Computed properties of BaZnOSe (Cmcm)

BaZnOSe was modelled from BaZnOS (Cmcm) by replacing S by Se.

Method
The geometry is from r2SCAN (VASP, 520 eV cutoff) under symmetry constraints. Single-point runs followed with the hybrid HSE06 (VASP).

Computing times, on virtual CPUs of a shared Intel Xeon server
Method | k-points | One run
r2SCAN (VASP) | 7×7×4 | 4.8 min on 12 CPUs
TPSS (VASP) | 7×7×4 | 18 min on 2 CPUs
HSE06 (VASP) | 4×4×2 | 7.3 min on 12 CPUs
DSH (VASP) | 4×4×2 | 11 min on 12 CPUs
One run is the wall time to compute the 8-atom cell from scratch, at fixed geometry with those k-points, plus any analysis of its bands, orbitals and charges, which differs between methods. One run of DSH (VASP) leaves out the run for its permittivity.

For the thermal conductivity, force constants were fitted to randomly displaced supercells, with k-meshes of their own, for the phonons' Boltzmann equation with three-phonon, four-phonon and isotope scattering. The crystal is perfect, ordered and at its 0 K volume, and conduction and scattering by electrons are left out. With r2SCAN or PBEsol, half of about 90 measured crystals came within a fifth and nine in ten within a factor of 2, not counting the softest and most anharmonic, for which no value is given. Heat that tunnels between modes is added, by Wigner's formula. Where no program gave Born charges under r2SCAN, PBEsol's were used, which in eleven tests changed a value by up to 4%. Where vibrations are sensitive to thermal motion, as here, PBEsol has typically come out a sixth too low. A random alloy can conduct several times less than an ordered one, and tens of times less if its masses differ widely. A learned potential lacks long-range dipole forces, and is typically 10 to 25% from DFT.

Structure
data_BaZnOSe
_symmetry_space_group_name_H-M 'Cmcm'
_symmetry_Int_Tables_number 63
_cell_length_a 4.079
_cell_length_b 13.262
_cell_length_c 6.19
_cell_angle_alpha 90
_cell_angle_beta 90
_cell_angle_gamma 90
loop_
_atom_site_label
_atom_site_fract_x
_atom_site_fract_y
_atom_site_fract_z
O1 0 0 0
Se1 0 0.3061 0.25
Zn1 0 0.0938 0.75
Ba1 0 0.6019 0.25

Properties
Property | Method and value
Band gap (eV) | r2SCAN gives 2.40, HSE06 gives 3.01
Formation energy (eV/atom) | r2SCAN gives −2.006
Volume per atom (Å³) | r2SCAN gives 20.93
Mean lattice thermal conductivity at 300 K (W/(m K)) | r2SCAN gives 2.23

In r2SCAN the gap is direct; the valence edge is mainly Se p. The machine-learned potential PET-MAD-S 1.6+D3(BJ) disagrees on the mean lattice thermal conductivity at 300 K, giving 2.97 W/(m K). LDA in the program GPAW disagrees on the band gap, giving 1.61 eV.

Stability
At 0 K, PBEsol in the program VASP finds no imaginary vibration at the zone centre.